Relaxed structures: WTiS2Se2

Sheets with different numbers of (100) layers were taken from layered WTiS2Se2, stacked as in the bulk. Indices refer to the conventional cell of the ordered crystal (Cm). Each sheet stands free in vacuum, and its atoms and in-plane lattice relaxed.

A sheet of WTiS2Se2 (Cm), 1 layer, relaxed in PBE+D3(BJ) (VASP):
6
Lattice="5.7586 0 0 0 3.2759 0 0 0 16.2353" pbc="T T F"
Se 3.831 0 6.474
S 0.956 1.638 6.563
Ti 0.112 0 8.118
W 2.791 1.638 8.118
S 0.956 1.638 9.672
Se 3.831 0 9.761

A sheet of WTiS2Se2 (Cm), 2 layers, relaxed in PBE+D3(BJ) (VASP):
12
Lattice="5.756 0 0 0 3.2724 0 0 0 22.2442" pbc="T T F"
Se 3.823 0 6.44
S 0.946 1.636 6.526
Ti 0.117 0 8.085
W 2.777 1.636 8.084
S 0.956 1.636 9.646
Se 3.833 0 9.707
Se 2.76 1.636 12.533
S 5.646 0 12.604
W 1.714 0 14.159
Ti 4.803 1.636 14.156
S 5.637 0 15.72
Se 2.756 1.636 15.806
